Relaxed structures: ScAgSe2

Biaxial strain was applied to ScAgSe2 in the (0001) plane. Positive strain is tensile. The atoms and the rest of the lattice relaxed, so that the only stress is the imposed one.

ScAgSe2 (P-3m1), relaxed in PBEsol (VASP):
{"group": "P-3m1", "cell": {"a": 3.857, "c": 6.462}, "sites": [["Ag", "1b", 0, 0, 0.5], ["Sc", "1a", 0, 0, 0], ["Se", "2d", "1/3", "2/3", 0.2379]]}

ScAgSe2 (P-3m1), relaxed in AM05 (ABINIT):
{"group": "P-3m1", "cell": {"a": 3.861, "c": 6.478}, "sites": [["Ag", "1b", 0, 0, 0.5], ["Sc", "1a", 0, 0, 0], ["Se", "2d", "1/3", "2/3", 0.2365]]}

ScAgSe2 (P-3m1), relaxed in rev-vdW-DF2 (CP2K):
{"group": "P-3m1", "cell": {"a": 3.901, "c": 6.608}, "sites": [["Ag", "1b", 0, 0, 0.5], ["Sc", "1a", 0, 0, 0], ["Se", "2d", "1/3", "2/3", 0.2329]]}

ScAgSe2 (P-3m1), -0.75% biaxial strain in the (0001) plane, relaxed in PBEsol (VASP):
{"group": "P-3m1", "cell": {"a": 3.828, "c": 6.507}, "sites": [["Ag", "1b", 0, 0, 0.5], ["Sc", "1a", 0, 0, 0], ["Se", "2d", "1/3", "2/3", 0.2378]]}

ScAgSe2 (P-3m1), -0.75% biaxial strain in the (0001) plane, relaxed in AM05 (ABINIT):
{"group": "P-3m1", "cell": {"a": 3.832, "c": 6.522}, "sites": [["Ag", "1b", 0, 0, 0.5], ["Sc", "1a", 0, 0, 0], ["Se", "2d", "1/3", "2/3", 0.2364]]}

ScAgSe2 (P-3m1), -0.75% biaxial strain in the (0001) plane, relaxed in rev-vdW-DF2 (CP2K):
{"group": "P-3m1", "cell": {"a": 3.872, "c": 6.655}, "sites": [["Ag", "1b", 0, 0, 0.5], ["Sc", "1a", 0, 0, 0], ["Se", "2d", "1/3", "2/3", 0.2328]]}

ScAgSe2 (P-3m1), +0.75% biaxial strain in the (0001) plane, relaxed in PBEsol (VASP):
{"group": "P-3m1", "cell": {"a": 3.886, "c": 6.418}, "sites": [["Ag", "1b", 0, 0, 0.5], ["Sc", "1a", 0, 0, 0], ["Se", "2d", "1/3", "2/3", 0.2379]]}

ScAgSe2 (P-3m1), +0.75% biaxial strain in the (0001) plane, relaxed in AM05 (ABINIT):
{"group": "P-3m1", "cell": {"a": 3.89, "c": 6.435}, "sites": [["Ag", "1b", 0, 0, 0.5], ["Sc", "1a", 0, 0, 0], ["Se", "2d", "1/3", "2/3", 0.2365]]}

ScAgSe2 (P-3m1), +0.75% biaxial strain in the (0001) plane, relaxed in rev-vdW-DF2 (CP2K):
{"group": "P-3m1", "cell": {"a": 3.931, "c": 6.564}, "sites": [["Ag", "1b", 0, 0, 0.5], ["Sc", "1a", 0, 0, 0], ["Se", "2d", "1/3", "2/3", 0.2329]]}

ScAgSe2 (P-3m1), +1.5% biaxial strain in the (0001) plane, relaxed in PBEsol (VASP):
{"group": "P-3m1", "cell": {"a": 3.914, "c": 6.375}, "sites": [["Ag", "1b", 0, 0, 0.5], ["Sc", "1a", 0, 0, 0], ["Se", "2d", "1/3", "2/3", 0.2379]]}

ScAgSe2 (P-3m1), +1.5% biaxial strain in the (0001) plane, relaxed in AM05 (ABINIT):
{"group": "P-3m1", "cell": {"a": 3.919, "c": 6.394}, "sites": [["Ag", "1b", 0, 0, 0.5], ["Sc", "1a", 0, 0, 0], ["Se", "2d", "1/3", "2/3", 0.2365]]}

ScAgSe2 (P-3m1), +1.5% biaxial strain in the (0001) plane, relaxed in rev-vdW-DF2 (CP2K):
{"group": "P-3m1", "cell": {"a": 3.96, "c": 6.52}, "sites": [["Ag", "1b", 0, 0, 0.5], ["Sc", "1a", 0, 0, 0], ["Se", "2d", "1/3", "2/3", 0.2329]]}

ScAgSe2 (P-3m1), +1.5% biaxial strain in the (0001) plane, other dimensions held, relaxed in PBEsol (VASP):
{"group": "P-3m1", "cell": {"a": 3.914, "c": 6.462}, "sites": [["Ag", "1b", 0, 0, 0.5], ["Sc", "1a", 0, 0, 0], ["Se", "2d", "1/3", "2/3", 0.2367]]}

ScAgSe2 (P-3m1), +1.5% biaxial strain in the (0001) plane, other dimensions held, relaxed in AM05 (ABINIT):
{"group": "P-3m1", "cell": {"a": 3.919, "c": 6.479}, "sites": [["Ag", "1b", 0, 0, 0.5], ["Sc", "1a", 0, 0, 0], ["Se", "2d", "1/3", "2/3", 0.2352]]}

ScAgSe2 (P-3m1), +1.5% biaxial strain in the (0001) plane, other dimensions held, relaxed in rev-vdW-DF2 (CP2K):
{"group": "P-3m1", "cell": {"a": 3.96, "c": 6.609}, "sites": [["Ag", "1b", 0, 0, 0.5], ["Sc", "1a", 0, 0, 0], ["Se", "2d", "1/3", "2/3", 0.2316]]}
